TaAsF (P3m1)

TaAsF was derived from TaPF (P3m1; itself made from HfS2 by substitution) by replacing P by As.

The geometry is from PBE+D3(BJ) (GPAW, 850 eV cutoff) under symmetry constraints.

Computing times, on virtual CPUs of a shared server
Method | k-points | One run
PBE+D3(BJ) (GPAW) | 14×14×7 | 2.4 min on 2 CPUs
r2SCAN+rVV10 (VASP) | 14×14×7 | not given
One run is the wall time to compute the 3-atom cell from scratch, at fixed geometry with those k-points, plus any analysis of its bands, orbitals and charges, which differs between methods.

The cell's proportions changed by 36% as it relaxed. A machine-learned potential finds that this structure, once disturbed, distorts and gains at least 11 meV per atom. The density of states is a broadened average over interpolated bands, and can be 20% or more from the value at the Fermi level itself. The Fermi velocity is from interpolated bands, which at times puts it 10 to 20% too low.

{"space_group": "P3m1 (No. 156)", "abc_angstrom": [2.895, 2.895, 6.642], "angles": [90, 90, 120], "sites": [["F", "1a", 0, 0, 0.74], ["As", "1c", 0.6667, 0.3333, 0.2952], ["Ta", "1b", 0.3333, 0.6667, 0.9647]]}

Method | Formation energy (eV/atom) | Volume per atom (Å³) | Density of states at E_F (states/eV per atom) | Mean Fermi velocity (10⁵ m/s)
PBE+D3(BJ) | −1.010 | 16.07 | 0.29 | 7.2

It has no band gap in PBE+D3(BJ), and the states at the Fermi level are mainly Ta d.